Relaxed structures: MgLaNi2As2

Films of MgLaNi2As2 were cut with (10-10) or (11-20) faces. Each has the bulk's composition, and bare surfaces. Indices refer to the conventional cell of the ordered crystal (P-3m1). The in-plane lattice was held at the bulk's, and all atoms relaxed.

MgLaNi2As2 (P-3m1), relaxed in r2SCAN+rVV10:
{"group": "P-3m1", "cell": {"a": 4.114, "c": 7.014}, "sites": [["As", "2d", "1/3", "2/3", 0.7175], ["La", "1a", 0, 0, 0], ["Mg", "1b", 0, 0, 0.5], ["Ni", "2d", "1/3", "2/3", 0.3337]]}

The (10-10) surface of MgLaNi2As2 (P-3m1), 10.7 Å film, relaxed in r2SCAN:
18
Lattice="4.1245 0 0 0 7.0567 0 0 0 22.483" pbc="T T F"
As 0 4.917 6.473
Ni 0 2.6 6.74
La 2.062 6.999 7.542
Mg 2.062 3.646 7.652
As 0 1.895 8.849
Ni 0 4.818 8.886
Ni 2.062 2.32 9.98
As 2.062 5.053 10.101
La 0 0 11.241
Mg 0 3.528 11.241
As 2.062 2.003 12.382
Ni 2.062 4.737 12.503
Ni 0 2.238 13.597
As 0 5.162 13.634
Mg 2.062 3.411 14.831
La 2.062 0.057 14.941
Ni 0 4.457 15.743
As 0 2.14 16.01

The (10-10) surface of MgLaNi2As2 (P-3m1), 10.7 Å film, relaxed in PBEsol:
18
Lattice="4.1054 0 0 0 6.939 0 0 0 22.483" pbc="T T F"
As 0 4.833 6.486
Ni 0 2.516 6.737
La 2.053 6.885 7.575
Mg 2.053 3.564 7.653
As 0 1.856 8.867
Ni 0 4.715 8.892
Ni 2.053 2.28 9.991
As 2.053 4.982 10.098
La 0 0 11.241
Mg 0 3.47 11.241
As 2.053 1.957 12.385
Ni 2.053 4.659 12.492
Ni 0 2.224 13.591
As 0 5.083 13.616
Mg 2.053 3.375 14.83
La 2.053 0.054 14.907
Ni 0 4.423 15.746
As 0 2.106 15.997

The (10-10) surface of MgLaNi2As2 (P-3m1), 10.7 Å film, relaxed in r2SCAN+rVV10:
18
Lattice="4.1141 0 0 0 7.0138 0 0 0 22.483" pbc="T T F"
As 0 4.878 6.477
Ni 0 2.557 6.737
La 2.057 6.955 7.55
Mg 2.057 3.612 7.646
As 0 1.89 8.857
Ni 0 4.759 8.892
Ni 2.057 2.313 9.983
As 2.057 5.021 10.1
La 0 0 11.241
Mg 0 3.507 11.241
As 2.057 1.993 12.382
Ni 2.057 4.701 12.5
Ni 0 2.255 13.591
As 0 5.124 13.626
Mg 2.057 3.401 14.837
La 2.057 0.059 14.933
Ni 0 4.456 15.746
As 0 2.136 16.006

The (11-20) surface of MgLaNi2As2 (P-3m1), 8.2 Å film, relaxed in r2SCAN:
24
Lattice="7.0567 0 0 0 7.1438 0 0 0 19.1594" pbc="T T F"
As 2.014 1.218 6.385
As 5.043 5.926 6.385
La 0 3.572 6.501
Mg 3.528 3.572 6.634
Ni 4.291 1.022 6.814
Ni 2.766 6.122 6.814
La 0 0 8.441
Ni 2.014 2.321 8.517
As 5.208 2.387 8.498
As 1.849 4.757 8.498
Ni 5.042 4.823 8.517
Mg 3.528 0 8.922
Mg 3.528 3.572 10.237
Ni 5.042 1.251 10.642
Ni 2.014 5.893 10.642
As 1.849 1.185 10.662
La 0 3.572 10.718
As 5.208 5.959 10.662
Ni 2.766 2.55 12.346
Ni 4.291 4.594 12.346
Mg 3.528 0 12.526
La 0 0 12.659
As 5.043 2.354 12.774
As 2.014 4.79 12.774

The (11-20) surface of MgLaNi2As2 (P-3m1), 8.2 Å film, relaxed in PBEsol:
24
Lattice="6.939 0 0 0 7.1107 0 0 0 19.1594" pbc="T T F"
As 1.954 1.196 6.389
As 4.985 5.915 6.389
La 0 3.555 6.523
Mg 3.47 3.555 6.558
Ni 4.234 1.031 6.801
Ni 2.705 6.08 6.801
La 0 0 8.467
Ni 2.032 2.309 8.514
As 5.109 2.378 8.504
As 1.83 4.733 8.504
Ni 4.907 4.801 8.514
Mg 3.47 0 8.888
Mg 3.47 3.555 10.272
Ni 4.907 1.246 10.646
Ni 2.032 5.865 10.646
As 1.83 1.178 10.656
La 0 3.555 10.692
As 5.109 5.933 10.656
Ni 2.705 2.524 12.358
Ni 4.234 4.586 12.358
La 0 0 12.637
Mg 3.47 0 12.601
As 4.985 2.359 12.77
As 1.954 4.751 12.77

The (11-20) surface of MgLaNi2As2 (P-3m1), 8.2 Å film, relaxed in r2SCAN+rVV10:
24
Lattice="7.0138 0 0 0 7.1259 0 0 0 19.1594" pbc="T T F"
As 1.992 1.209 6.383
As 5.022 5.917 6.383
La 0 3.563 6.505
Mg 3.507 3.563 6.595
Ni 4.269 1.025 6.807
Ni 2.745 6.101 6.807
La 0 0 8.454
Ni 2.038 2.31 8.517
As 5.16 2.384 8.499
As 1.854 4.742 8.499
Ni 4.975 4.816 8.517
Mg 3.507 0 8.903
Mg 3.507 3.563 10.256
Ni 4.975 1.253 10.643
Ni 2.038 5.873 10.643
As 1.854 1.179 10.66
La 0 3.563 10.705
As 5.16 5.947 10.66
Ni 2.745 2.538 12.352
Ni 4.269 4.588 12.352
Mg 3.507 0 12.564
La 0 0 12.654
As 5.022 2.354 12.777
As 1.992 4.772 12.777
